Tetragonal Mg2SiGeBi4 from first principles

This crystal was built from MgGeSb2 (I-42d) by replacing 50% of the Ge by Si in an ordered pattern, then replacing Sb by Bi.

The geometry is from r2SCAN (our DFT code, 500 eV cutoff) under symmetry constraints. Values from PBEsol (our DFT code), the machine-learned potential PET-OMat-S and the hybrid B1WC (VASP) follow a separate relaxation.

Computing times, on virtual CPUs of a shared AMD EPYC server
Method | k-points | One run
r2SCAN (our DFT code) | 5×5×5 | 66 s on 1 CPU
r2SCAN (VASP) | 5×5×5 | not given
PBEsol (our DFT code) | 5×5×5 | 55 s on 1 CPU
r2SCAN+rVV10 (our DFT code) | 5×5×5 | 31 s on 1 CPU
B1WC (VASP) | 3×3×3 | not given
HSE06 (VASP) | 3×3×3 | not given
PET-OMat-S | n/a | under 1 s on 1 CPU
One run is the wall time to compute the 8-atom cell from scratch, at fixed geometry with those k-points, plus any analysis of its bands, orbitals and charges, which differs between methods. Semilocal runs correct the energies, forces and stresses of B1WC (VASP) and HSE06 (VASP) for a coarse k-mesh, and a single run's time leaves them out.

B1WC is a global hybrid on the Wu-Cohen GGA, made for ferroelectric oxides.

Property | r2SCAN | PBEsol | PET-OMat-S | B1WC
Formation energy (eV/atom) | 0.070 | 0.136 | 0.146 | n/a
Volume per atom (Å³) | 33.78 | 33.43 | 35.22 | 32.77
Bulk modulus (GPa) | n/a | 37 | 32 | n/a
Shear modulus (GPa) | n/a | 13 | 10 | n/a
Debye temperature from elasticity (K) | n/a | 149 | 132 | n/a
Highest TO phonon at Γ (cm⁻¹) | 296 | 295 | 279 | n/a

It has no band gap in r2SCAN. It has none in HSE06 either.

At 0 K, r2SCAN finds no imaginary vibration at the zone centre, though SG4 in the program VASP finds a vibration that is very soft or unstable. In r2SCAN it is unstable against its elements.

data_Mg2SiGeBi4
_symmetry_space_group_name_H-M 'I-4'
_symmetry_Int_Tables_number 82
_cell_length_a 6.601
_cell_length_b 6.601
_cell_length_c 12.406
_cell_angle_alpha 90
_cell_angle_beta 90
_cell_angle_gamma 90
loop_
_atom_site_label
_atom_site_fract_x
_atom_site_fract_y
_atom_site_fract_z
Mg1 0 0.5 0.25
Mg2 0 0 0
Si1 0.5 0 0.25
Ge1 0 0 0.5
Bi1 0.2546 0.2285 0.3728